Pt3CdAg (P2/m)

This crystal was modelled from Pt3Ag2 (R-3m) by replacing 50% of the Ag by Cd in an ordered pattern.

Method
We optimised the atoms and lattice with plane-wave PBEsol, keeping the symmetry. For comparison we relaxed it with the hybrid HSE06, the machine-learned potential PET-MAD-S 1.6 and r2SCAN.

Computing times, on virtual CPUs of a shared AMD EPYC server
Method | k-points | One run
PBEsol | 11×7×3 | 72 s on 1 CPU
r2SCAN | 11×7×3 | 60 s on 1 CPU
HSE06 | 10×7×3 | 67 s on 8 CPUs
PET-MAD-S 1.6 | n/a | under 1 s on 1 CPU
One run is the wall time to compute the 10-atom cell from scratch, at fixed geometry with those k-points, plus any analysis of its bands, orbitals and charges, which differs between methods.

HSE06 tends to make a metal's bands too wide and its moments too large, so a GGA is often nearer to measurement. The density of states is a broadened average over interpolated bands, and can be 20% or more from the value at the Fermi level itself.

Structure
data_Pt3CdAg
_symmetry_space_group_name_H-M 'P2/m'
_symmetry_Int_Tables_number 10
_cell_length_a 4.833
_cell_length_b 2.812
_cell_length_c 11.738
_cell_angle_alpha 90
_cell_angle_beta 97.28
_cell_angle_gamma 90
loop_
_atom_site_label
_atom_site_fract_x
_atom_site_fract_y
_atom_site_fract_z
Cd1 0.4006 0 0.2023
Ag1 0.0996 0.5 0.7984
Pt1 0 0 0
Pt2 0.5 0.5 0
Pt3 0.3003 0.5 0.4005
Pt4 0.1988 0 0.599

Stability
At 0 K, PBEsol finds no imaginary vibration at the zone centre. Its PBEsol energy of mixing from Pt3Ag2 and Pt3Cd2 in the R-3m structure is −41 meV/atom.

Properties
Property | PBEsol | HSE06 | PET-MAD-S 1.6 | r2SCAN
Formation energy (eV/atom) | −0.128 | −0.181 | −0.136 | −0.158
Volume per atom (Å³) | 15.82 | 16.14 | 16.26 | 16.16
Bulk modulus (GPa) | 205 | n/a | 159 | 191
Density of states within 0.4 eV of E_F (states/eV per atom) | 0.59 | 0.41 | n/a | 0.53
Shear modulus (GPa) | 62 | n/a | 48 | 55
Debye temperature from elasticity (K) | 256 | n/a | 225 | 243

It has no band gap in PBEsol, and the states at the Fermi level are mainly Pt d. It has none in HSE06 either.